Computed properties of K2CuCl (Cmcm)

This crystal was derived from K2AuBr (Cmcm) by replacing Au by Cu, then replacing Br by Cl.

How was it computed?
The DFT code relaxed the cell in r2SCAN, with the DFT code's soft PAW datasets, plane waves to 500 eV, Gaussian smearing of 0.1 eV. A copy was also relaxed with the hybrid HSE06, PBEsol and the machine-learned potential PET-MAD-S 1.6.

Computing times, on virtual CPUs of a shared AMD EPYC server
Method | k-points | One run
r2SCAN | 8×8×8 | 2.8 min on 1 CPU
PBEsol | 8×8×8 | 1.8 min on 1 CPU
HSE06 | 8×8×8 | 77 s on 16 CPUs
PET-MAD-S 1.6 | n/a | under 1 s on 1 CPU
One run is the wall time to compute the 8-atom cell from scratch, at fixed geometry with those k-points, plus any analysis of its bands, orbitals and charges, which differs between methods.

HSE06 tends to make a metal's bands too wide and its moments too large, so a GGA is often nearer to measurement. The density of states is a broadened average over interpolated bands, and can be 20% or more from the value at the Fermi level itself.

What does the calculation predict?
Formation energy (eV/atom): r2SCAN gives −0.907, HSE06 gives −0.857, PBEsol gives −0.764, PET-MAD-S 1.6 gives −0.910
Volume per atom (Å³): r2SCAN gives 32.27, HSE06 gives 33.72, PBEsol gives 31.50, PET-MAD-S 1.6 gives 31.83
Bulk modulus (GPa): PBEsol gives 14, PET-MAD-S 1.6 gives 15
Density of states at E_F (states/eV per atom): r2SCAN gives 0.20, HSE06 gives 0.18, PBEsol gives 0.22
Shear modulus (GPa): PBEsol gives 8, PET-MAD-S 1.6 gives 11
Debye temperature from elasticity (K): PBEsol gives 195, PET-MAD-S 1.6 gives 228
Highest phonon at Γ (cm⁻¹): r2SCAN gives 238, PBEsol gives 250, PET-MAD-S 1.6 gives 223

It has no band gap in r2SCAN, and the states at the Fermi level are mainly K s and Cu s. It has none in HSE06 either.

What is known of its stability?
At 0 K, r2SCAN finds no imaginary vibration at the zone centre.

Where are the atoms?
The crystal is orthorhombic, Cmcm (No. 63), with a = 4.620 Å, b = 25.741 Å, c = 4.342 Å. Its sites are K 4c (0, 0.0692, 1/4), 4c (0, 0.3127, 1/4); Cl 4c (0, 0.1911, 1/4); Cu 4c (0, 0.4818, 1/4).